Relaxed structures: TaAl3

In TaAl3, one Al atom in 24 was replaced by Fe, Cu or Au. All runs used one cell of 32 atoms, in which the atoms and the lattice relaxed.

Fe substituting for Al in TaAl3 (Pm-3m), 1 in 24, spin-polarized, relaxed in PBE (VASP):
{"group": "P4/mmm", "cell": {"a": 7.989, "c": 7.915}, "sites": [["Al", "1b", 0, 0, 0.5], ["Al", "1c", 0.5, 0.5, 0], ["Al", "1d", 0.5, 0.5, 0.5], ["Al", "2e", 0, 0.5, 0.5], ["Al", "2f", 0, 0.5, 0], ["Al", "8s", 0, 0.2395, 0.2374], ["Al", "8t", 0.2465, 0.5, 0.2534], ["Fe", "1a", 0, 0, 0], ["Ta", "4j", 0.2572, 0.2572, 0], ["Ta", "4k", 0.2449, 0.2449, 0.5]]}

Cu substituting for Al in TaAl3 (Pm-3m), 1 in 24, relaxed in PBE (VASP):
{"group": "P4/mmm", "cell": {"a": 8.005, "c": 7.923}, "sites": [["Al", "1b", 0, 0, 0.5], ["Al", "1c", 0.5, 0.5, 0], ["Al", "1d", 0.5, 0.5, 0.5], ["Al", "2e", 0, 0.5, 0.5], ["Al", "2f", 0, 0.5, 0], ["Al", "8s", 0, 0.2466, 0.2432], ["Al", "8t", 0.2493, 0.5, 0.2534], ["Cu", "1a", 0, 0, 0], ["Ta", "4j", 0.2551, 0.2551, 0], ["Ta", "4k", 0.2453, 0.2453, 0.5]]}

Au substituting for Al in TaAl3 (Pm-3m), 1 in 24, relaxed in PBE (VASP):
{"group": "P4/mmm", "cell": {"a": 8.055, "c": 7.905}, "sites": [["Al", "1b", 0, 0, 0.5], ["Al", "1c", 0.5, 0.5, 0], ["Al", "1d", 0.5, 0.5, 0.5], ["Al", "2e", 0, 0.5, 0.5], ["Al", "2f", 0, 0.5, 0], ["Al", "8s", 0, 0.2506, 0.2435], ["Al", "8t", 0.2497, 0.5, 0.2558], ["Au", "1a", 0, 0, 0], ["Ta", "4j", 0.2607, 0.2607, 0], ["Ta", "4k", 0.243, 0.243, 0.5]]}
